Computed properties of La3ScTi5Ga6 (F222)

La3ScTi5Ga6 was derived from LaSc2Ga2 (I4/mmm) by replacing 83.3% of the Sc by Y in an ordered pattern, then replacing Y by Ti.

VASP relaxed the cell in PBEsol, with PBE PAW potentials (Sc_sv, Ti_sv, Ga_d, La), a 450 eV cutoff, Gaussian smearing of 0.1 eV. That geometry also served for r2SCAN (VASP). A copy was also relaxed with the machine-learned potential MACE-MPA-0.

Computing times, on virtual CPUs of a shared Intel Xeon server
Method | k-points | One run
PBEsol (VASP) | 5×5×5 | 4.7 min on 16 CPUs
r2SCAN (VASP) | 5×5×5 | 31 min on 16 CPUs
MACE-MPA-0 | n/a | under 1 s on 1 CPU
One run is the wall time to compute the 15-atom cell from scratch, at fixed geometry with those k-points, plus any analysis of its bands, orbitals and charges, which differs between methods.

The density of states is a broadened average over interpolated bands, and can be 20% or more from the value at the Fermi level itself. The spins were started parallel, and another order may lie lower.

The crystal is orthorhombic (F222). Its primitive cell in POSCAR format:
La3ScTi5Ga6
1.0
-4.1761 -4.1761 0
2.0881 2.0881 6.0425
-8.3314 4.1552 0
Ti Sc Ga La
5 1 6 3
Direct
0.5784 0.5 0.8431
0.9216 0.5 0.1569
0.25 0.5 0.5
0.0816 0.5 0.8369
0.4184 0.5 0.1631
0.75 0.5 0.5
0.3944 0.7889 0
0.723 0.7865 0.3273
0.0635 0.7865 0.6727
0.2638 0.2135 0.6727
0.6056 0.2111 0
0.9497 0.2135 0.3273
0 0 0
0.3329 0 0.3342
0.6671 0 0.6658

Formation energy (eV/atom): PBEsol gives −0.390, MACE-MPA-0 gives −0.375
Spin moment per atom (μB): PBEsol gives 0.31, r2SCAN gives 0.40
Volume per atom (Å³): PBEsol gives 21.01, MACE-MPA-0 gives 22.12
Bulk modulus (GPa): MACE-MPA-0 gives 60
Density of states within 0.4 eV of E_F (states/eV per atom): PBEsol gives 1.12, r2SCAN gives 0.85

It has no band gap in PBEsol.

At 0 K, MACE-MPA-0 finds no imaginary vibration in a supercell of 60 atoms.